Relaxed structures: Zr4CoP

In Zr4CoP, one Co atom in 4 was replaced by Al or Rh. All runs used one cell of 24 atoms, in which the atoms and the lattice relaxed.

Zr4CoP (P4/mcc), relaxed in r2SCAN (VASP):
{"group": "P4/mcc", "cell": {"a": 6.38, "c": 5.465}, "sites": [["Co", "2a", 0, 0, 0.25], ["P", "2c", 0.5, 0.5, 0.25], ["Zr", "8m", 0.159, 0.3306, 0]]}

Zr4CoP (P4/mcc), relaxed in PBEsol (GPAW):
{"group": "P4/mcc", "cell": {"a": 6.327, "c": 5.365}, "sites": [["Co", "2a", 0, 0, 0.25], ["P", "2c", 0.5, 0.5, 0.25], ["Zr", "8m", 0.1598, 0.332, 0]]}

Al substituting for Co in Zr4CoP (P4/mcc), 1 in 4, relaxed in r2SCAN (VASP):
{"group": "I422", "cell": {"a": 9.129, "c": 10.809}, "sites": [["Al", "2b", 0, 0, 0.5], ["Co", "2a", 0, 0, 0], ["Co", "4e", 0, 0, 0.2436], ["P", "4c", 0, 0.5, 0], ["P", "4d", 0, 0.5, 0.25], ["Zr", "16k", 0.0878, 0.2464, 0.1252], ["Zr", "16k", 0.0902, 0.2518, 0.627]]}

Al substituting for Co in Zr4CoP (P4/mcc), 1 in 4, relaxed in PBEsol (GPAW):
{"group": "I422", "cell": {"a": 9.049, "c": 10.629}, "sites": [["Al", "2b", 0, 0, 0.5], ["Co", "2a", 0, 0, 0], ["Co", "4e", 0, 0, 0.2426], ["P", "4c", 0, 0.5, 0], ["P", "4d", 0, 0.5, 0.25], ["Zr", "16k", 0.088, 0.2477, 0.1252], ["Zr", "16k", 0.0906, 0.2526, 0.6274]]}

Rh substituting for Co in Zr4CoP (P4/mcc), 1 in 4, relaxed in r2SCAN (VASP):
{"group": "I422", "cell": {"a": 9.063, "c": 10.941}, "sites": [["Co", "2a", 0, 0, 0], ["Co", "4e", 0, 0, 0.2488], ["P", "4c", 0, 0.5, 0], ["P", "4d", 0, 0.5, 0.25], ["Rh", "2b", 0, 0, 0.5], ["Zr", "16k", 0.0861, 0.2444, 0.1253], ["Zr", "16k", 0.087, 0.249, 0.6274]]}

Rh substituting for Co in Zr4CoP (P4/mcc), 1 in 4, relaxed in PBEsol (GPAW):
{"group": "I422", "cell": {"a": 8.986, "c": 10.751}, "sites": [["Co", "2a", 0, 0, 0], ["Co", "4e", 0, 0, 0.2478], ["P", "4c", 0, 0.5, 0], ["P", "4d", 0, 0.5, 0.25], ["Rh", "2b", 0, 0, 0.5], ["Zr", "16k", 0.0864, 0.2457, 0.1252], ["Zr", "16k", 0.0873, 0.2499, 0.6274]]}
